Ru2C3 (P63/mmc)

Ru2C3 was modelled from Ru2B3 (P63/mmc) by replacing B by C.

We optimised the atoms and lattice with plane-wave PBEsol in VASP, keeping the symmetry. For comparison we relaxed it with the machine-learned potential MACE-MPA-0 and PBE (GPAW).

Computing times, on virtual CPUs of a shared server
Method | k-points | One run
PBEsol (VASP) | 13×13×3 | not given
PBE (GPAW) | 13×13×3 | 92 s on 2 CPUs
LAK (VASP) | 13×13×3 | not given
MACE-MPA-0 | n/a | under 1 s on 1 CPU
One run is the wall time to compute the 10-atom cell from scratch, at fixed geometry with those k-points, plus any analysis of its bands, orbitals and charges, which differs between methods.

The cell's proportions changed by 28% as it relaxed. The density of states is a broadened average over interpolated bands, and can be 20% or more from the value at the Fermi level itself. PBEsol: This metal's shear constants change too much with the k-mesh or smearing to give. The formation energy's elemental references include diamond-cubic C.

Property | Method and value
Formation energy (eV/atom) | PBEsol gives 0.509, MACE-MPA-0 gives 0.603, PBE gives 0.523
Volume per atom (Å³) | PBEsol gives 9.09, MACE-MPA-0 gives 9.34, PBE gives 9.32
Density of states at E_F (states/eV per atom) | PBEsol gives 0.57, PBE gives 0.60

It has no band gap in PBEsol, and the states at the Fermi level are mainly Ru d.

At 0 K, MACE-MPA-0 finds a vibration that is very soft or unstable. In PBEsol it is unstable against its elements.

data_Ru2C3
_symmetry_space_group_name_H-M 'P63/mmc'
_symmetry_Int_Tables_number 194
_cell_length_a 2.649
_cell_length_b 2.649
_cell_length_c 14.966
_cell_angle_alpha 90
_cell_angle_beta 90
_cell_angle_gamma 120
loop_
_atom_site_label
_atom_site_fract_x
_atom_site_fract_y
_atom_site_fract_z
C1 0.6667 0.3333 0.25
C2 0.3333 0.6667 0.0092
Ru1 0.3333 0.6667 0.1565